Computed properties of GdLuIn (P63/mmc)

This crystal was derived from Lu2In (P63/mmc) by replacing 50% of the Lu by Gd in an ordered pattern.

Method
We optimised the atoms and lattice with plane-wave PBEsol in our DFT code, keeping the symmetry. For comparison we relaxed it with the hybrid HSE06 (our DFT code) and rVV10+U (VASP; U = 6 eV on Gd f).

Computing times, on virtual CPUs of a shared AMD EPYC server
Method | k-points | One run
PBEsol (our DFT code) | 8×8×6 | 68 s on 1 CPU
rVV10+U (VASP) | 8×8×6 | not given
r2SCAN (our DFT code) | 8×8×6 | 70 s on 1 CPU
HSE06 (our DFT code) | 7×7×5 | 56 s on 12 CPUs
HISS (our DFT code) | 7×7×5 | 59 s on 12 CPUs
One run is the wall time to compute the 6-atom cell from scratch, at fixed geometry with those k-points, plus any analysis of its bands, orbitals and charges, which differs between methods.

PBEsol: Without U the 4f levels lie too near the Fermi level. HSE06: An open 4f shell can settle in one of several states, which need not be the lowest. rVV10+U: An open 4f shell can settle in one of several states. HSE06 tends to make a metal's bands too wide and its moments too large, so a GGA is often nearer to measurement. Bulk GdLuIn was computed with parallel spins. At its relaxed geometry under PBEsol, the lower of two antiparallel starts ends about 15 meV per magnetic atom higher, and no other order was tried.

Structure
The crystal is hexagonal (P63/mmc). Its primitive cell in POSCAR format:
GdLuIn
1.0
5.281 0 0
-2.6405 4.5735 0
0 0 6.5761
In Lu Gd
2 2 2
Direct
0.3333 0.6667 0.75
0.6667 0.3333 0.25
0 0 0
0 0 0.5
0.3333 0.6667 0.25
0.6667 0.3333 0.75

Properties
Formation energy (eV/atom): PBEsol gives −0.379, HSE06 gives −0.416
Spin moment per atom (μB): PBEsol gives 2.53, HSE06 gives 2.63, rVV10+U gives 2.60
Volume per atom (Å³): PBEsol gives 26.47, HSE06 gives 28.02, rVV10+U gives 28.03
Bulk modulus (GPa): PBEsol gives 59

It has no band gap in PBEsol. It has none in HSE06 or HISS either. mBEEF in the program VASP has no result, as it failed a test of convergence.

Stability
At 0 K, PBEsol finds no imaginary vibration at the zone centre, though HSE06 finds it unstable, with imaginary vibration at the zone centre (down to 58i cm⁻¹). Its PBEsol energy of mixing from Lu2In and Gd2In in the P63/mmc structure is +13 meV/atom.